Crystal record: LaYGaGe (Amm2)

This crystal was built from LaYGaAl (Amm2) by replacing Al by Ge.

Our DFT code relaxed the cell in r2SCAN, with our DFT code's soft PAW datasets, plane waves to 500 eV, Gaussian smearing of 0.1 eV. A copy was also relaxed with the hybrid HSE06 (our DFT code).

Computing times, on virtual CPUs of a shared AMD EPYC server
Method | k-points | One run
r2SCAN (our DFT code) | 9×9×9 | 59 s on 1 CPU
SCAN (VASP) | 9×9×9 | not given
HSE06 (our DFT code) | 7×7×7 | 62 s on 4 CPUs
One run is the wall time to compute the 4-atom cell from scratch, at fixed geometry with those k-points, plus any analysis of its bands, orbitals and charges, which differs between methods.

The plasma energy is the unscreened one, from the bands' slopes on the Fermi surface, which was sampled on a fine grid of its own, and not on the k-mesh. It is not the plasmon's energy, which is shifted by transitions between bands. Among metals that have been measured, Drude fits to optical data mostly come within 10% of such values for simple and noble metals. They are up to about 40% lower for transition metals and their compounds, and lower still for strongly correlated ones. The mean over directions is a root mean square. The resistivity is only the part that phonons cause in a perfect, ordered crystal, by the Boltzmann equation with harmonic phonons and no thermal expansion. In tests, half of 74 compounds measured 1.1 to 2 times r2SCAN's value, or 1.2 to 2.1 times PBEsol's, in part from their defects. A quarter measured more, carbides often several times as much, and a few about a third less than was computed. The mean over directions is the inverse of the mean conductivity, and is near a polycrystal's value. HSE06 tends to make a metal's bands too wide and its moments too large, so a GGA is often nearer to measurement.

Property | r2SCAN | HSE06
Formation energy (eV/atom) | −0.859 | −0.875
Volume per atom (Å³) | 25.47 | 25.48
Resistivity from phonons at 300 K (mean over directions), in μΩ cm | 71.7 | n/a
Drude plasma energy (mean over directions), in eV | 3.07 | n/a

It has no band gap in r2SCAN, and the states at the Fermi level are mainly Y d and La d. It has none in HSE06 either. GAM in the program VASP has no result, as it relaxes the parent to another structure.

At 0 K, r2SCAN finds no imaginary vibration in a supercell of 108 atoms.

The crystal is orthorhombic (Amm2). Its primitive cell in extended XYZ format, in Å:
4
Lattice="4.0848 0 0 0 2.227 5.5994 0 -2.227 5.5994" pbc="T T T"
Ge 0 0 3.133
Ga 2.042 0 4.798
Y 2.042 0 8.096
La 0 0 0.003